Relaxed structures: Sc2YGaN4

One point defect at a time was put into Sc2YGaN4: Sc vacancy; Ga vacancy. The perfect cell has 32 atoms. Its lattice was held, and the atoms relaxed.

A neutral Sc vacancy in Sc2YGaN4 (Pmmm), 32-atom cell, spin-polarized, relaxed in PBEsol (Quantum ESPRESSO):
{"group": "Fmm2", "cell": {"a": 9.267, "b": 12.698, "c": 12.588}, "sites": [["Ga", "16e", 0.2439, 0.1233, 0.125], ["N", "8b", 0.25, 0.25, 0.01], ["N", "8b", 0.25, 0.25, 0.2394], ["N", "8c", 0, 0.1253, 0.8758], ["N", "8c", 0, 0.1253, 0.6261], ["N", "8c", 0, 0.1317, 0.1212], ["N", "8c", 0, 0.1336, 0.3864], ["N", "8d", 0.2334, 0, 0.735], ["N", "8d", 0.2484, 0, 0.0097], ["Sc", "4a", 0, 0, 0.0152], ["Sc", "4a", 0, 0, 0.5058], ["Sc", "4a", 0, 0, 0.7457], ["Sc", "8c", 0, 0.2476, 0.2447], ["Sc", "8c", 0, 0.2499, 0.0037], ["Y", "16e", 0.2461, 0.1227, 0.371]]}

A neutral Ga vacancy in Sc2YGaN4 (Pmmm), 32-atom cell, spin-polarized, relaxed in PBEsol (Quantum ESPRESSO):
{"group": "Fmmm", "cell": {"a": 9.267, "b": 12.588, "c": 12.698}, "sites": [["Ga", "4b", 0, 0, 0.5], ["Ga", "8i", 0, 0, 0.2468], ["N", "8d", 0.25, 0, 0.25], ["N", "8e", 0.25, 0.25, 0], ["N", "8f", 0.25, 0.25, 0.25], ["N", "8g", 0.2294, 0, 0.5], ["N", "16m", 0, 0.1164, 0.375], ["N", "16m", 0, 0.1185, 0.1328], ["Sc", "32p", 0.2492, 0.119, 0.3756], ["Y", "8c", 0, 0.25, 0.25], ["Y", "8h", 0, 0.2426, 0]]}
